Relaxed structures: WMoSe2Te2

One point defect at a time was put into WMoSe2Te2: Mo-on-Se antisite (next to 3 Mo); Mo-on-Te antisite (next to 3 Mo). The perfect cell has 24 atoms. Its lattice was held, and the atoms relaxed.

A neutral Mo-on-Se antisite (next to 3 Mo) in WMoSe2Te2 (P3m1), 24-atom cell, relaxed in rev-vdW-DF2 (VASP):
{"group": "P3m1", "cell": {"a": 6.837, "c": 13.527}, "sites": [["Mo", "1a", 0, 0, 0.7386], ["Mo", "1c", "2/3", "1/3", 0.622], ["Mo", "3d", 0.5061, 0.0122, 0.7367], ["Se", "1a", 0, 0, 0.1264], ["Se", "3d", 0.0016, 0.5008, 0.1267], ["Se", "3d", 0.1668, 0.3336, 0.6193], ["Te", "1a", 0, 0, 0.3879], ["Te", "1c", "2/3", "1/3", 0.8859], ["Te", "3d", 0.1652, 0.3305, 0.8807], ["Te", "3d", 0.5012, 0.0025, 0.3864], ["W", "1c", "2/3", "1/3", 0.246], ["W", "3d", 0.1657, 0.3313, 0.248]]}

A neutral Mo-on-Te antisite (next to 3 Mo) in WMoSe2Te2 (P3m1), 24-atom cell, spin-polarized, relaxed in rev-vdW-DF2 (VASP):
{"group": "P3m1", "cell": {"a": 6.837, "c": 13.527}, "sites": [["Mo", "1a", 0, 0, 0.7459], ["Mo", "1c", "2/3", "1/3", 0.8794], ["Mo", "3d", 0.5093, 0.0186, 0.7455], ["Se", "1a", 0, 0, 0.1215], ["Se", "1c", "2/3", "1/3", 0.6182], ["Se", "3d", 0.1669, 0.3337, 0.6272], ["Se", "3d", 0.5016, 0.0032, 0.1216], ["Te", "1a", 0, 0, 0.3816], ["Te", "3d", 0.0014, 0.5007, 0.3819], ["Te", "3d", 0.1654, 0.3308, 0.8851], ["W", "1c", "2/3", "1/3", 0.2437], ["W", "3d", 0.1665, 0.3331, 0.2418]]}
